Relaxed structures: PbCd3Se2S2

The Se and S atoms of PbCd3Se2S2 were arranged in different patterns on the sites that they share. All patterns used one cell of 16 atoms with 8 of these sites, and the atoms and the lattice relaxed.

PbCd3Se2S2 (P1), Cm order with 64% unlike pairs, relaxed in PBEsol:
16
Lattice="-4.7503 -2.1389 -5.8826 3.8074 4.2779 -5.9274 3.806 -4.276 -5.9268" pbc="T T T"
Pb 0.3 -2.138 -13.006
S 3.22 -2.137 -12.724
Cd 3.315 0.001 -11.402
Se 0.86 -4.276 -10.191
Se 0.86 0.001 -10.191
Se 5.533 0.002 -9.961
Cd 1.08 -2.138 -8.643
Cd 1.08 2.139 -8.644
S 3.307 -2.138 -7.46
S 3.308 2.139 -7.46
Pb -3.507 -2.139 -7.079
S -0.586 -2.138 -6.797
Cd -0.492 0 -5.475
Cd 2.926 -2.137 -4.968
Cd 2.927 2.14 -4.968
Se 1.726 0.001 -4.034

PbCd3Se2S2 (P1), Cm order with 54% unlike pairs, relaxed in PBEsol:
16
Lattice="-4.7176 -2.1618 -5.8053 3.8056 4.3138 -5.8651 3.8011 -4.3143 -5.8681" pbc="T T T"
Pb 0.278 -2.165 -12.828
Se 3.229 -2.156 -12.599
Cd 3.279 0.001 -11.14
S 0.867 -4.316 -10.067
S 0.869 -0.002 -10.065
Se 5.585 -0.002 -9.833
Cd 1.119 -2.16 -8.699
Cd 1.121 2.154 -8.698
S 3.3 -2.16 -7.423
S 3.303 2.154 -7.422
Pb -3.526 -2.165 -6.961
Se -0.575 -2.156 -6.733
Cd -0.525 0.001 -5.273
Cd 2.964 -2.158 -4.908
Cd 2.966 2.156 -4.907
Se 1.781 -0.001 -3.967

PbCd3Se2S2 (P1), P1 order with 50% unlike pairs, relaxed in PBEsol:
16
Lattice="-4.8002 -2.163 -5.7114 3.8115 4.2937 -5.7194 3.7967 -4.2954 -5.7296" pbc="T T T"
Pb 0.308 -2.202 -12.633
S 3.194 -2.153 -12.154
Cd 3.297 -0.041 -10.792
Se 0.706 -4.311 -9.899
S 0.783 0.012 -9.856
S 5.606 -0.032 -9.664
Cd 0.8 -2.099 -8.438
Cd 0.894 2.091 -8.392
Se 3.294 -2.196 -7.507
Se 3.361 2.176 -7.443
Pb -3.412 -2.144 -6.797
S -0.529 -2.147 -6.348
Cd -0.494 0.033 -5.053
Cd 2.783 -2.229 -4.935
Cd 2.981 2.218 -4.846
Se 1.899 0.017 -3.906
